WNb2Al9 (Fmmm)

This crystal was derived from TaNb2Al9 (Fmmm; itself made from NbAl3 by substitution) by replacing Ta by W.

How was it computed?
We optimised the atoms and lattice with plane-wave r2SCAN in our DFT code, keeping the symmetry. For comparison we relaxed it with the hybrid HSE06 (our DFT code).

Computing times, on virtual CPUs of a shared AMD EPYC server
Method | k-points | One run
r2SCAN (our DFT code) | 6×6×6 | 52 s on 1 CPU
OFR2 (VASP) | 6×6×6 | not given
r2SCAN+SOC (our DFT code) | 6×6×6 | 50 s on 2 CPUs
HSE06 (our DFT code) | 6×6×6 | 44 s on 4 CPUs
One run is the wall time to compute the 12-atom cell from scratch, at fixed geometry with those k-points, plus any analysis of its bands, orbitals and charges, which differs between methods.

The resistivity is only the part that phonons cause in a perfect, ordered crystal, by the Boltzmann equation with harmonic phonons and no thermal expansion. In tests, half of 74 compounds measured 1.1 to 2 times r2SCAN's value, or 1.2 to 2.1 times PBEsol's, in part from their defects. A quarter measured more, carbides often several times as much, and a few about a third less than was computed. Spin-orbit coupling is left out, and can matter with W: in tests with Ta, W, Re, Ir and Pt, leaving it out put the resistivity 4 to 36% low. The mean over directions is the inverse of the mean conductivity, and is near a polycrystal's value. HSE06 tends to make a metal's bands too wide and its moments too large, so a GGA is often nearer to measurement.

What does the calculation predict?
Property | Method and value
Formation energy (eV/atom) | r2SCAN gives −0.368, HSE06 gives −0.388
Volume per atom (Å³) | r2SCAN gives 15.43, HSE06 gives 15.40
Resistivity from phonons at 300 K (mean over directions), in μΩ cm | r2SCAN gives 51.0

It has no band gap in r2SCAN. It has none in HSE06 either. PBEsol in our DFT code disagrees on the resistivity from phonons at 300 K (mean over directions), giving 69.6 μΩ cm.

What is known of its stability?
At 0 K, r2SCAN finds no imaginary vibration in a supercell of 96 atoms.

Where are the atoms?
data_WNb2Al9
_symmetry_space_group_name_H-M 'Fmmm'
_symmetry_Int_Tables_number 69
_cell_length_a 5.402
_cell_length_b 8.463
_cell_length_c 16.201
_cell_angle_alpha 90
_cell_angle_beta 90
_cell_angle_gamma 90
loop_
_atom_site_label
_atom_site_fract_x
_atom_site_fract_y
_atom_site_fract_z
Al1 0 0 0.3341
Al2 0.25 0.25 0.0828
Al3 0 0 0
Al4 0.25 0.25 0.25
Nb1 0 0 0.1661
W1 0 0 0.5